Crystal record: AuH4CoO4 (P-1)

AuH4CoO4 was built from CuH4NiO4 (P-1; itself made from H2NiO2 by substitution) by replacing Ni by Co, then replacing Cu by Au.

How was it computed?
rVV10: plane-wave DFT, gave the structure
r2SCAN+rVV10: meta-GGA DFT, at the rVV10 geometry

Computing times, on virtual CPUs of a shared Intel Xeon (Granite Rapids) server
Method | k-points | One run
rVV10 | 9×7×6 | 1.7 min on 4 CPUs
r2SCAN+rVV10 | 9×7×6 | 3.5 min on 2 CPUs
HSE06 | 5×4×3 | 2.7 min on 4 CPUs
One run is the wall time to compute the 10-atom cell from scratch, at fixed geometry with those k-points, plus any analysis of its bands, orbitals and charges, which differs between methods.

An atom moved by 2.0 Å as the cell relaxed, so its bonds may not be those that it was built with. The cell's proportions changed by 117% as it relaxed. The density of states is a broadened average over interpolated bands, and can be 20% or more from the value at the Fermi level itself. Bulk AuH4CoO4 was computed with parallel spins. At its relaxed geometry under rVV10, the lower of two antiparallel starts ends within 15 meV per magnetic atom, so the true order is left open. The geometry comes from the rVV10 functional, which tends to make lattice constants too large, by up to about 3%.

Where are the atoms?
data_AuH4CoO4
_symmetry_space_group_name_H-M 'P-1'
_symmetry_Int_Tables_number 2
_cell_length_a 2.858
_cell_length_b 5.472
_cell_length_c 7.094
_cell_angle_alpha 67.46
_cell_angle_beta 81.09
_cell_angle_gamma 77.96
loop_
_atom_site_label
_atom_site_fract_x
_atom_site_fract_y
_atom_site_fract_z
H1 0.7627 0.5323 0.1664
H2 0.3295 0.2262 0.1821
O1 0.0777 0.5524 0.1929
O2 0.4181 0.0516 0.1617
Co1 0 0 0
Au1 0 0.5 0.5

What does the calculation predict?
Property | Method and value
Formation energy (eV/atom) | rVV10 gives −0.828
Spin moment per atom (μB) | rVV10 gives 0.18, r2SCAN+rVV10 gives 0.24
Volume per atom (Å³) | rVV10 gives 9.99
Density of states at E_F (states/eV per atom) | rVV10 gives 0.25, r2SCAN+rVV10 gives 0.20

It has no band gap in rVV10, and the states at the Fermi level are mainly Co d and Au d. With 12×9×7 k-points in place of 9×7×6, rVV10 gives a density of states at E_F of 0.20 states/eV per atom.